Relaxed structures: Ge2C

In Ge2C, every Ge atom was replaced by Sn or Pb. Each began in the structure of Ge2C, and the atoms and the lattice relaxed within its symmetry.

Ge2C (I-4m2), relaxed in optB86b-vdW (VASP):
{"group": "I-4m2", "cell": {"a": 3.493, "c": 15.005}, "sites": [["C", "4f", 0, 0.5, 0.0717], ["Ge", "2a", 0, 0, 0], ["Ge", "2d", 0, 0.5, 0.75], ["Ge", "4e", 0, 0, 0.3544]]}

Ge2C (I-4m2), relaxed in MS-B86bl (VASP):
{"group": "I-4m2", "cell": {"a": 3.487, "c": 14.984}, "sites": [["C", "4f", 0, 0.5, 0.0719], ["Ge", "2a", 0, 0, 0], ["Ge", "2d", 0, 0.5, 0.75], ["Ge", "4e", 0, 0, 0.354]]}

Ge2C (I-4m2), relaxed in HISS (our DFT code):
{"group": "I-4m2", "cell": {"a": 3.447, "c": 14.834}, "sites": [["C", "4f", 0, 0.5, 0.5718], ["Ge", "2b", 0, 0, 0.5], ["Ge", "2c", 0, 0.5, 0.25], ["Ge", "4e", 0, 0, 0.1454]]}

Sn2C (I-4m2), unstable to distortion according to a learned potential, relaxed in MS-B86bl (VASP):
{"group": "I-4m2", "cell": {"a": 3.496, "c": 21.614}, "sites": [["C", "4f", 0, 0.5, 0.0601], ["Sn", "2a", 0, 0, 0], ["Sn", "2d", 0, 0.5, 0.75], ["Sn", "4e", 0, 0, 0.3784]]}

Sn2C (I-4m2), unstable to distortion according to a learned potential, relaxed in HISS (our DFT code):
{"group": "I-4m2", "cell": {"a": 3.445, "c": 21.648}, "sites": [["C", "4f", 0, 0.5, 0.559], ["Sn", "2b", 0, 0, 0.5], ["Sn", "2c", 0, 0.5, 0.25], ["Sn", "4e", 0, 0, 0.1194]]}

Sn2C (I-4m2), unstable to distortion according to a learned potential, relaxed in HSE06 (our DFT code):
{"group": "I-4m2", "cell": {"a": 3.515, "c": 20.992}, "sites": [["C", "4f", 0, 0.5, 0.5605], ["Sn", "2b", 0, 0, 0.5], ["Sn", "2c", 0, 0.5, 0.25], ["Sn", "4e", 0, 0, 0.122]]}

Pb2C (I-4m2), relaxed in PBEsol (our DFT code):
{"group": "I-4m2", "cell": {"a": 3.66, "c": 21.844}, "sites": [["C", "4f", 0, 0.5, 0.5622], ["Pb", "2b", 0, 0, 0.5], ["Pb", "2c", 0, 0.5, 0.25], ["Pb", "4e", 0, 0, 0.1251]]}

Pb2C (I-4m2), relaxed in optB86b-vdW (VASP):
{"group": "I-4m2", "cell": {"a": 3.686, "c": 22.075}, "sites": [["C", "4f", 0, 0.5, 0.5623], ["Pb", "2b", 0, 0, 0.5], ["Pb", "2c", 0, 0.5, 0.25], ["Pb", "4e", 0, 0, 0.1253]]}

Pb2C (I-4m2), relaxed in MS-B86bl (VASP):
{"group": "I-4m2", "cell": {"a": 3.716, "c": 21.889}, "sites": [["C", "4f", 0, 0.5, 0.5626], ["Pb", "2b", 0, 0, 0.5], ["Pb", "2c", 0, 0.5, 0.25], ["Pb", "4e", 0, 0, 0.1255]]}

Pb2C (I-4m2), relaxed in HISS (our DFT code):
{"group": "I-4m2", "cell": {"a": 3.63, "c": 21.943}, "sites": [["C", "4f", 0, 0.5, 0.561], ["Pb", "2b", 0, 0, 0.5], ["Pb", "2c", 0, 0.5, 0.25], ["Pb", "4e", 0, 0, 0.123]]}

Pb2C (I-4m2), relaxed in HSE06 (our DFT code):
{"group": "I-4m2", "cell": {"a": 3.664, "c": 21.998}, "sites": [["C", "4f", 0, 0.5, 0.5615], ["Pb", "2b", 0, 0, 0.5], ["Pb", "2c", 0, 0.5, 0.25], ["Pb", "4e", 0, 0, 0.1237]]}
